Relaxed structures: Ag2CuSiS4

One point defect at a time was put into Ag2CuSiS4: Cu-on-Si antisite; Cu vacancy; Ag vacancy (site 1 of 2). The perfect cell has 32 atoms. Its lattice was held, and the atoms relaxed.

Ag2CuSiS4 (I-4), relaxed in r2SCAN+rVV10:
{"group": "I-4", "cell": {"a": 5.569, "c": 10.234}, "sites": [["Ag", "2a", 0, 0, 0], ["Ag", "2c", 0, 0.5, 0.25], ["Cu", "2b", 0, 0, 0.5], ["S", "8g", 0.2022, 0.2619, 0.6293], ["Si", "2d", 0, 0.5, 0.75]]}

A neutral Cu-on-Si antisite in Ag2CuSiS4 (I-4), 32-atom cell, relaxed in r2SCAN:
{"group": "I-4", "cell": {"a": 7.9, "c": 20.638}, "sites": [["Ag", "4e", 0, 0, 0.2432], ["Ag", "4f", 0, 0.5, 0.5046], ["Ag", "8g", 0.2421, 0.7516, 0.8748], ["Cu", "2d", 0, 0.5, 0.75], ["Cu", "8g", 0.2446, 0.7501, 0.1256], ["S", "8g", 0.015, 0.2774, 0.3095], ["S", "8g", 0.0174, 0.778, 0.059], ["S", "8g", 0.0192, 0.7832, 0.5615], ["S", "8g", 0.023, 0.2746, 0.8125], ["Si", "2a", 0, 0, 0], ["Si", "2b", 0, 0, 0.5], ["Si", "2c", 0, 0.5, 0.25]]}

A neutral Cu-on-Si antisite in Ag2CuSiS4 (I-4), 32-atom cell, relaxed in PBEsol:
{"group": "I-4", "cell": {"a": 7.779, "c": 20.607}, "sites": [["Ag", "4e", 0, 0, 0.2431], ["Ag", "4f", 0, 0.5, 0.5044], ["Ag", "8g", 0.2442, 0.7533, 0.8749], ["Cu", "2d", 0, 0.5, 0.75], ["Cu", "8g", 0.2456, 0.7498, 0.1255], ["S", "8g", 0.0144, 0.2729, 0.3097], ["S", "8g", 0.0168, 0.7737, 0.0594], ["S", "8g", 0.0171, 0.7795, 0.5623], ["S", "8g", 0.0202, 0.2731, 0.8128], ["Si", "2a", 0, 0, 0], ["Si", "2b", 0, 0, 0.5], ["Si", "2c", 0, 0.5, 0.25]]}

A neutral Cu vacancy in Ag2CuSiS4 (I-4), 32-atom cell, relaxed in r2SCAN:
{"group": "I-4", "cell": {"a": 7.9, "c": 20.638}, "sites": [["Ag", "4e", 0, 0, 0.2522], ["Ag", "4f", 0, 0.5, 0.5036], ["Ag", "8g", 0.2408, 0.756, 0.6208], ["Cu", "2a", 0, 0, 0], ["Cu", "2c", 0, 0.5, 0.25], ["Cu", "2d", 0, 0.5, 0.75], ["S", "8g", 0.0238, 0.7346, 0.8143], ["S", "8g", 0.0279, 0.2316, 0.0653], ["S", "8g", 0.0343, 0.7301, 0.3155], ["S", "8g", 0.038, 0.2269, 0.5634], ["Si", "8g", 0.2432, 0.7475, 0.8756]]}

A neutral Cu vacancy in Ag2CuSiS4 (I-4), 32-atom cell, relaxed in PBEsol:
{"group": "I-4", "cell": {"a": 7.779, "c": 20.607}, "sites": [["Ag", "4e", 0, 0, 0.2517], ["Ag", "4f", 0, 0.5, 0.5047], ["Ag", "8g", 0.241, 0.7542, 0.621], ["Cu", "2a", 0, 0, 0], ["Cu", "2c", 0, 0.5, 0.25], ["Cu", "2d", 0, 0.5, 0.75], ["S", "8g", 0.0211, 0.7353, 0.8142], ["S", "8g", 0.0242, 0.2342, 0.0643], ["S", "8g", 0.0293, 0.7318, 0.3152], ["S", "8g", 0.0341, 0.2242, 0.562], ["Si", "8g", 0.2445, 0.7469, 0.8761]]}

A neutral Ag vacancy (site 1 of 2) in Ag2CuSiS4 (I-4), 32-atom cell, relaxed in r2SCAN:
{"group": "I-4", "cell": {"a": 7.9, "c": 20.638}, "sites": [["Ag", "2b", 0, 0, 0.5], ["Ag", "2c", 0, 0.5, 0.25], ["Ag", "2d", 0, 0.5, 0.75], ["Ag", "8g", 0.2429, 0.247, 0.1211], ["Cu", "4e", 0, 0, 0.2505], ["Cu", "4f", 0, 0.5, 0.0033], ["S", "8g", 0.0285, 0.2327, 0.3164], ["S", "8g", 0.0305, 0.7305, 0.5647], ["S", "8g", 0.0314, 0.2316, 0.8152], ["S", "8g", 0.0332, 0.744, 0.0606], ["Si", "8g", 0.2451, 0.7487, 0.123]]}

A neutral Ag vacancy (site 1 of 2) in Ag2CuSiS4 (I-4), 32-atom cell, relaxed in PBEsol:
{"group": "I-4", "cell": {"a": 7.779, "c": 20.607}, "sites": [["Ag", "2b", 0, 0, 0.5], ["Ag", "2c", 0, 0.5, 0.25], ["Ag", "2d", 0, 0.5, 0.75], ["Ag", "8g", 0.2422, 0.2475, 0.1214], ["Cu", "4e", 0, 0, 0.2504], ["Cu", "4f", 0, 0.5, 0.0033], ["S", "8g", 0.0244, 0.2339, 0.3157], ["S", "8g", 0.0262, 0.7317, 0.5642], ["S", "8g", 0.0275, 0.233, 0.8148], ["S", "8g", 0.0301, 0.7472, 0.0595], ["Si", "8g", 0.2447, 0.7484, 0.1229]]}

A neutral Ag vacancy (site 1 of 2) in Ag2CuSiS4 (I-4), 32-atom cell, relaxed in r2SCAN+rVV10:
{"group": "I-4", "cell": {"a": 7.875, "c": 20.467}, "sites": [["Ag", "2b", 0, 0, 0.5], ["Ag", "2c", 0, 0.5, 0.25], ["Ag", "2d", 0, 0.5, 0.75], ["Ag", "8g", 0.2416, 0.2474, 0.1209], ["Cu", "4e", 0, 0, 0.251], ["Cu", "4f", 0, 0.5, 0.0039], ["S", "8g", 0.0285, 0.2334, 0.3166], ["S", "8g", 0.0292, 0.7302, 0.5645], ["S", "8g", 0.0302, 0.2314, 0.8149], ["S", "8g", 0.0332, 0.7476, 0.0592], ["Si", "8g", 0.2447, 0.7498, 0.1226]]}
